Monoclinic NaLiMgZrSe4 from first principles

This crystal was derived from Na2MgZrSe4 (P2/m) by replacing 50% of the Na by Li in an ordered pattern.

We optimised the atoms and lattice with plane-wave PBEsol in VASP, keeping the symmetry. For comparison we relaxed it with the hybrid HSE06 (VASP) and the machine-learned potential MACE-MPA-0.

Computing times, on virtual CPUs of a shared Intel Xeon server
Method | k-points | One run
PBEsol (VASP) | 4×6×4 | not given
r2SCAN (GPAW) | 4×6×4 | 2.4 min on 6 CPUs
TM (VASP) | 4×6×4 | not given
HSE06 (VASP) | 3×4×3 | not given
Hartree-Fock (VASP) | 3×4×3 | not given
MACE-MPA-0 | n/a | under 1 s on 1 CPU
One run is the wall time to compute the 8-atom cell from scratch, at fixed geometry with those k-points, plus any analysis of its bands, orbitals and charges, which differs between methods. Semilocal runs correct the energies, forces and stresses of HSE06 (VASP) and Hartree-Fock (VASP) for a coarse k-mesh, and a single run's time leaves them out.

The HSE06 k-mesh is coarse, which can put its gap about 0.05 eV off.

The crystal is monoclinic (P2/m). Its primitive cell in POSCAR format:
NaLiMgZrSe4
1.0
6.6722 0 -0.0239
0 3.8742 0
-2.24 0 6.6323
Li Na Mg Se Zr
1 1 1 4 1
Direct
0 0 0
0.5 0.5 0
0 0.5 0.5
0.2425 0 0.7245
0.7575 0 0.2755
0.255 0.5 0.2663
0.745 0.5 0.7337
0.5 0 0.5

Property | PBEsol | HSE06 | MACE-MPA-0
Band gap (eV) | 0.47 | 1.34 | n/a
Formation energy (eV/atom) | −1.276 | −1.445 | −1.278
Volume per atom (Å³) | 21.40 | 21.82 | 22.39
Bulk modulus (GPa) | 45 | n/a | 43
Harmonic-mean electron mass (m_e) | 0.384 | 0.475 | n/a
Harmonic-mean hole mass (m_e) | 0.42 | 0.47 | n/a

In PBEsol the gap is direct; the valence edge is mainly Se p; the conduction edge is mainly Zr d. Hartree-Fock typically makes a semiconductor's gap 5.9 eV too wide. Hartree-Fock in the program VASP disagrees on the band gap, giving 7.42 eV.

At 0 K, PBEsol finds no imaginary vibration at the zone centre, though MACE-MPA-0 finds it unstable, with imaginary vibration at the zone centre (down to 94i cm⁻¹). Its PBEsol energy of mixing from Na2MgZrSe4 and Li2MgZrSe4 in the P2/m structure is +19 meV/atom.